Computed properties of HfWTi2O8 (P-4m2)

The starting structure is that of TiO2 (I4_1/amd), with 1/4 of the Ti replaced by W and 1/4 of the Ti replaced by Hf in one ordered arrangement.

The geometry is from PBE (VASP, 520 eV cutoff) under symmetry constraints. Values from the machine-learned potential CHGNet 0.3.0 follow a separate relaxation.

Computing times, on virtual CPUs of a shared server
Method | k-points | One run
PBE (VASP) | 8×8×3 | 3.2 min on 8 CPUs
CHGNet 0.3.0 | n/a | under 1 s on 1 CPU
One run is the wall time to compute the 12-atom cell from scratch, at fixed geometry with those k-points, plus any analysis of its bands, orbitals and charges, which differs between methods.

PBE often misses the gap of magnetic compounds like this one. The spins were started parallel, and another order may lie lower. The k-mesh alone can make changes of about 3% in the density of states, so its trend here is hardly resolved.

data_HfWTi2O8
_symmetry_space_group_name_H-M 'P-4m2'
_symmetry_Int_Tables_number 115
_cell_length_a 3.922
_cell_length_b 3.922
_cell_length_c 9.832
_cell_angle_alpha 90
_cell_angle_beta 90
_cell_angle_gamma 90
loop_
_atom_site_label
_atom_site_fract_x
_atom_site_fract_y
_atom_site_fract_z
O1 0 0.5 0.4714
O2 0 0 0.2181
O3 0 0.5 0.0539
O4 0.5 0.5 0.2975
Ti1 0 0.5 0.2538
Hf1 0 0 0
W1 0.5 0.5 0.5

At 0 K, CHGNet 0.3.0 finds it unstable, with imaginary vibration at the zone centre (down to 193i cm⁻¹).

Method | Formation energy (eV/atom) | Spin moment per atom (μB) | Volume per atom (Å³)
PBE | −2.822 | 0.11 | 12.60
CHGNet 0.3.0 | n/a | n/a | 12.87

It has no band gap in PBE, and the states at the Fermi level are mainly Ti d and W d.